Relaxed structures: Hf6NbC4N3

One point defect at a time was put into Hf6NbC4N3: C vacancy (site 3 of 4); Hf vacancy (site 4 of 6); Hf vacancy (site 5 of 6). The perfect cell has 42 atoms. Its lattice was held, and the atoms relaxed.

Hf6NbC4N3 (Cm), relaxed in r2SCAN:
{"group": "Cm", "cell": {"a": 5.624, "b": 3.247, "c": 18.503, "beta": 95.82}, "sites": [["C", "2a", 0.0021, 0.5, 0.5065], ["C", "2a", 0.0706, 0, 0.2116], ["C", "2a", 0.2862, 0.5, 0.3586], ["C", "2a", 0.3547, 0, 0.0642], ["Hf", "2a", 0.0738, 0.5, 0.7215], ["Hf", "2a", 0.1431, 0, 0.4294], ["Hf", "2a", 0.214, 0.5, 0.1414], ["Hf", "2a", 0.3573, 0.5, 0.5728], ["Hf", "2a", 0.4286, 0, 0.2857], ["Hf", "2a", 0.4989, 0.5, 0.9963], ["N", "2a", 0.1413, 0.5, 0.9239], ["N", "2a", 0.2167, 0, 0.6498], ["N", "2a", 0.4282, 0.5, 0.7848], ["Nb", "2a", 0.2844, 0, 0.8535]]}

Hf6NbC4N3 (Cm), relaxed in r2SCAN+D3(BJ)-ATM:
{"group": "Cm", "cell": {"a": 5.613, "b": 3.241, "c": 18.466, "beta": 95.82}, "sites": [["C", "2a", 0.0021, 0.5, 0.5065], ["C", "2a", 0.0706, 0, 0.2116], ["C", "2a", 0.2862, 0.5, 0.3586], ["C", "2a", 0.3547, 0, 0.0642], ["Hf", "2a", 0.0738, 0.5, 0.7215], ["Hf", "2a", 0.1431, 0, 0.4295], ["Hf", "2a", 0.2139, 0.5, 0.1413], ["Hf", "2a", 0.3574, 0.5, 0.5729], ["Hf", "2a", 0.4286, 0, 0.2856], ["Hf", "2a", 0.4989, 0.5, 0.9962], ["N", "2a", 0.1413, 0.5, 0.9239], ["N", "2a", 0.2167, 0, 0.6498], ["N", "2a", 0.4282, 0.5, 0.7849], ["Nb", "2a", 0.2844, 0, 0.8535]]}

A neutral C vacancy (site 3 of 4) in Hf6NbC4N3 (Cm), 42-atom cell, relaxed in r2SCAN:
41
Lattice="0 -5.624 0 -4.8705 2.812 0 1.6235 -0.9373 -18.4076" pbc="T T T"
Hf -0.004 -3.75 -18.334
Hf -1.624 -0.934 -18.334
Hf -3.245 1.874 -18.331
N -3.246 -1.874 -17.003
N 0 -1.875 -17.003
N -1.623 0.937 -17.007
Nb -1.617 -2.811 -15.714
Nb -3.245 -0.006 -15.714
Nb -0.007 0.004 -15.713
N -3.249 1.876 -14.455
N 0.002 -3.748 -14.442
N -1.624 -0.94 -14.442
Hf -3.247 -1.88 -13.272
Hf 0.005 -1.872 -13.272
Hf -1.627 0.94 -13.274
N -1.625 -2.813 -11.964
N -3.247 0.002 -11.964
N 0.002 -0.001 -11.965
Hf 0 -3.75 -10.58
Hf -1.623 -0.937 -10.58
Hf -3.247 1.874 -10.533
C -3.247 -1.866 -9.299
C -0.008 -1.879 -9.299
C -1.616 0.933 -9.298
Hf -1.56 -2.775 -7.973
Hf -3.247 -0.073 -7.973
Hf -0.064 0.037 -7.973
C 0 -3.749 -6.595
C -1.623 -0.937 -6.595
Hf -0.068 -1.914 -5.209
Hf -3.247 -1.796 -5.209
Hf -1.555 0.898 -5.209
C -1.616 -2.807 -3.923
C -3.247 -0.009 -3.923
C -0.008 0.005 -3.924
Hf 0 -3.749 -2.557
Hf -1.624 -0.937 -2.557
Hf -3.247 1.875 -2.6
C -3.247 -1.872 -1.187
C -0.002 -1.875 -1.187
C -1.621 0.936 -1.187

A neutral C vacancy (site 3 of 4) in Hf6NbC4N3 (Cm), 42-atom cell, relaxed in PBEsol:
41
Lattice="0 -5.5866 0 -4.8382 2.7933 0 1.6127 -0.9311 -18.2777" pbc="T T T"
Hf -0.003 -3.725 -18.198
Hf -1.614 -0.928 -18.198
Hf -3.224 1.862 -18.196
N -3.225 -1.863 -16.874
N 0.001 -1.862 -16.874
N -1.613 0.931 -16.874
Nb -1.607 -2.789 -15.608
Nb -3.226 -0.007 -15.608
Nb -0.004 0.002 -15.607
N 0 -3.724 -14.362
N -1.613 -0.931 -14.362
N -3.225 1.862 -14.373
Hf -3.225 -1.867 -13.172
Hf 0.004 -1.861 -13.172
Hf -1.616 0.933 -13.173
N -1.614 -2.795 -11.876
N -3.225 0.002 -11.876
N 0.002 -0.001 -11.876
Hf 0 -3.725 -10.514
Hf -1.612 -0.931 -10.514
Hf -3.225 1.862 -10.472
C -3.225 -1.853 -9.225
C -0.008 -1.867 -9.225
C -1.605 0.927 -9.225
Hf -1.553 -2.759 -7.917
Hf -3.225 -0.069 -7.917
Hf -0.059 0.034 -7.918
C 0 -3.725 -6.548
C -1.613 -0.931 -6.548
Hf -0.062 -1.898 -5.172
Hf -3.226 -1.791 -5.172
Hf -1.551 0.895 -5.172
C -1.604 -2.788 -3.896
C -3.226 -0.01 -3.896
C -0.009 0.005 -3.896
Hf -3.226 1.862 -2.572
Hf -0.001 -3.724 -2.535
Hf -1.613 -0.931 -2.535
C -3.226 -1.86 -1.182
C -0.002 -1.863 -1.182
C -1.611 0.93 -1.182

A neutral Hf vacancy (site 4 of 6) in Hf6NbC4N3 (Cm), 42-atom cell, relaxed in r2SCAN:
41
Lattice="0 -5.624 0 -4.8705 2.812 0 1.6235 -0.9373 -18.4076" pbc="T T T"
Hf 0 -3.749 -18.326
Hf -1.624 -0.937 -18.34
Hf -3.247 1.874 -18.326
N -3.246 -1.876 -17.017
N -0.002 -1.874 -17.017
N -1.622 0.937 -17.017
Nb -1.623 -2.809 -15.729
Nb -3.244 -0.002 -15.733
Nb -0.002 -0.001 -15.729
N 0.002 -3.748 -14.457
N -1.626 -0.936 -14.455
N -3.247 1.872 -14.457
Hf -1.616 -4.682 -13.247
Hf -3.247 -1.884 -13.247
Hf -0.008 -1.87 -13.247
N -1.624 -2.812 -12.034
N -3.247 0 -12.016
N 0 0 -12.034
Hf 0.052 -3.719 -10.455
Hf -1.676 -0.907 -10.454
Hf -3.247 1.815 -10.455
C -1.542 -4.639 -9.397
C -3.247 -1.969 -9.397
C -0.082 -1.827 -9.397
Hf -1.624 -2.812 -7.882
Hf 0 0 -7.882
C -0.096 -3.805 -6.554
C -3.247 -3.638 -6.554
C -1.527 -0.993 -6.553
Hf 0.023 -1.888 -5.279
Hf -3.247 -1.848 -5.279
Hf -1.647 0.924 -5.279
C -1.623 -2.812 -3.875
C -3.247 0 -3.921
C 0 0 -3.875
Hf -0.009 -3.755 -2.597
Hf -3.247 -3.738 -2.597
Hf -1.614 -0.943 -2.597
C -3.247 -1.875 -1.185
C 0 -1.875 -1.185
C -1.623 0.937 -1.185

A neutral Hf vacancy (site 4 of 6) in Hf6NbC4N3 (Cm), 42-atom cell, relaxed in PBEsol:
41
Lattice="0 -5.5866 0 -4.8382 2.7933 0 1.6127 -0.9311 -18.2777" pbc="T T T"
Hf 0 -3.724 -18.188
Hf -1.613 -0.931 -18.199
Hf -3.225 1.862 -18.188
N -1.61 -4.655 -16.886
N -3.225 -1.864 -16.886
N -0.003 -1.861 -16.888
Nb -1.611 -2.791 -15.616
Nb -3.226 0 -15.624
Nb -0.001 -0.003 -15.616
N 0.002 -3.724 -14.367
N -1.616 -0.929 -14.366
N -3.225 1.86 -14.367
Hf -1.607 -4.652 -13.152
Hf -3.226 -1.869 -13.152
Hf -0.006 -1.859 -13.152
N -1.613 -2.793 -11.925
N -3.226 0 -11.912
N 0 0 -11.925
Hf 0.049 -3.696 -10.404
Hf -1.663 -0.902 -10.404
Hf -3.226 1.806 -10.404
C -1.541 -4.614 -9.312
C -3.226 -1.945 -9.312
C -0.072 -1.82 -9.312
Hf -1.613 -2.793 -7.848
Hf 0 0 -7.848
C -0.081 -3.771 -6.519
C -3.225 -3.631 -6.519
C -1.532 -0.978 -6.519
Hf 0.019 -1.873 -5.235
Hf -3.225 -1.841 -5.234
Hf -1.631 0.92 -5.234
C -1.612 -2.793 -3.861
C -3.225 0 -3.902
C 0 0 -3.861
Hf -3.225 -3.714 -2.567
Hf -0.008 -3.73 -2.567
Hf -1.604 -0.936 -2.567
C -3.225 -1.863 -1.184
C 0 -1.862 -1.184
C -1.612 0.931 -1.184

A neutral Hf vacancy (site 5 of 6) in Hf6NbC4N3 (Cm), 42-atom cell, relaxed in r2SCAN (doubtful: the cells may differ in a second way, such as a distortion that only some of them made, so their differences needn't come from the stated change):
41
Lattice="0 -5.624 0 -4.8705 2.812 0 1.6235 -0.9373 -18.4076" pbc="T T T"
Hf 0 -3.75 -18.341
Hf -1.623 -0.937 -18.341
N -0.024 -1.889 -17.016
N -3.247 -1.847 -17.016
N -1.6 0.924 -17.018
Nb -1.817 -2.924 -15.749
Nb 0.193 -0.111 -15.749
Nb -3.247 0.223 -15.749
N 0 -3.749 -14.516
N -1.624 -0.938 -14.516
N -3.247 1.875 -14.335
Hf -3.247 -1.919 -13.132
Hf 0.039 -1.852 -13.132
Hf -1.663 0.96 -13.132
N -1.538 -2.762 -12.07
N -3.247 -0.099 -12.07
N -0.086 0.05 -12.07
Hf 0 -3.749 -10.469
Hf -1.624 -0.937 -10.469
C -0.097 -1.93 -9.259
C -3.247 -1.763 -9.259
C -1.527 0.881 -9.26
Hf -1.649 -2.826 -7.939
Hf -3.247 0.03 -7.939
Hf 0.025 -0.015 -7.94
C 0 -3.75 -6.574
C -1.623 -0.937 -6.574
C -3.247 1.875 -6.62
Hf -3.248 -1.862 -5.27
Hf -0.012 -1.88 -5.27
Hf -1.611 0.93 -5.27
C -1.624 -2.813 -3.898
C -3.247 0.001 -3.898
C 0.001 -0.001 -3.905
Hf 0 -3.749 -2.611
Hf -1.624 -0.938 -2.611
Hf -3.246 1.874 -2.621
C -3.249 -1.874 -1.197
C -0.001 -1.873 -1.197
C -1.62 0.935 -1.197
Hf -4.869 2.811 -0.006

A neutral Hf vacancy (site 5 of 6) in Hf6NbC4N3 (Cm), 42-atom cell, relaxed in PBEsol:
41
Lattice="0 -5.5866 0 -4.8382 2.7933 0 1.6127 -0.9311 -18.2777" pbc="T T T"
Hf 0 -3.725 -18.184
Hf -1.613 -0.931 -18.184
Hf -3.225 1.862 -18.188
N -3.225 -1.861 -16.879
N -0.001 -1.863 -16.879
N -1.611 0.93 -16.881
Nb -1.618 -2.797 -15.636
Nb -3.225 0.007 -15.636
Nb 0.005 -0.003 -15.636
N 0 -3.724 -14.371
N -1.613 -0.931 -14.371
N -3.226 1.862 -14.383
Hf -3.226 -1.907 -13.079
Hf 0.039 -1.84 -13.079
Hf -1.652 0.954 -13.078
N -1.534 -2.748 -11.971
N -3.226 -0.09 -11.971
N -0.078 0.045 -11.971
Hf 0 -3.724 -10.45
Hf -1.613 -0.931 -10.45
C -0.081 -1.909 -9.205
C -3.226 -1.769 -9.205
C -1.532 0.885 -9.205
Hf -1.634 -2.806 -7.894
Hf -3.226 0.025 -7.894
Hf 0.021 -0.012 -7.894
C -3.226 1.862 -6.574
C 0 -3.725 -6.537
C -1.613 -0.931 -6.537
Hf -3.225 -1.851 -5.224
Hf -0.01 -1.868 -5.224
Hf -1.603 0.925 -5.224
C -1.613 -2.794 -3.871
C -3.225 0.001 -3.871
C 0.001 0 -3.872
Hf 0 -3.724 -2.565
Hf -1.613 -0.931 -2.565
Hf -3.225 1.862 -2.573
C -3.226 -1.861 -1.184
C -0.001 -1.863 -1.184
C -1.612 0.93 -1.184

A neutral Hf vacancy (site 5 of 6) in Hf6NbC4N3 (Cm), 42-atom cell, relaxed in r2SCAN+D3(BJ)-ATM (doubtful: the cells may differ in a second way, such as a distortion that only some of them made, so their differences needn't come from the stated change):
41
Lattice="0 -5.613 0 -4.861 2.8065 0 1.6203 -0.9355 -18.3708" pbc="T T T"
Hf 0 -3.743 -18.302
Hf -1.62 -0.935 -18.302
N -0.026 -1.886 -16.981
N -3.24 -1.841 -16.981
N -1.594 0.92 -16.983
Nb -1.81 -2.916 -15.717
Nb 0.189 -0.109 -15.717
Nb -3.24 0.219 -15.717
N 0 -3.742 -14.487
N -1.621 -0.936 -14.487
N -3.241 1.871 -14.307
Hf -3.241 -1.916 -13.107
Hf 0.039 -1.848 -13.107
Hf -1.66 0.958 -13.106
N -1.536 -2.757 -12.043
N -3.241 -0.098 -12.043
N -0.085 0.049 -12.043
Hf 0 -3.742 -10.453
Hf -1.621 -0.935 -10.453
C -0.094 -1.925 -9.243
C -3.241 -1.763 -9.243
C -1.526 0.881 -9.243
Hf -1.646 -2.821 -7.925
Hf -3.241 0.029 -7.925
Hf 0.025 -0.015 -7.926
C 0 -3.742 -6.562
C -1.62 -0.935 -6.562
C -3.241 1.871 -6.607
Hf -3.242 -1.858 -5.259
Hf -0.012 -1.877 -5.259
Hf -1.608 0.928 -5.259
C -1.621 -2.807 -3.891
C -3.241 0.001 -3.891
C 0.001 -0.001 -3.898
Hf 0 -3.741 -2.604
Hf -1.621 -0.936 -2.604
Hf -3.24 1.87 -2.614
C -3.243 -1.871 -1.194
C -0.001 -1.869 -1.194
C -1.617 0.933 -1.194
Hf -4.86 2.806 -0.002
